Relaxed structures: LiCoO2

In LiCoO2, a fraction x of the Co atoms was replaced by Fe. Every composition used one cell of 16 atoms with 4 of these sites, and the atoms and the lattice relaxed.

LiFeO2 (Cmcm), spin-polarized, relaxed in PBEsol (Quantum ESPRESSO) (doubtful):
{"group": "Cmcm", "cell": {"a": 2.907, "b": 5.038, "c": 9.987}, "sites": [["Fe", "4a", 0, 0, 0], ["Li", "4c", 0, 0.3332, 0.75], ["O", "8f", 0, 0.3336, 0.1137]]}
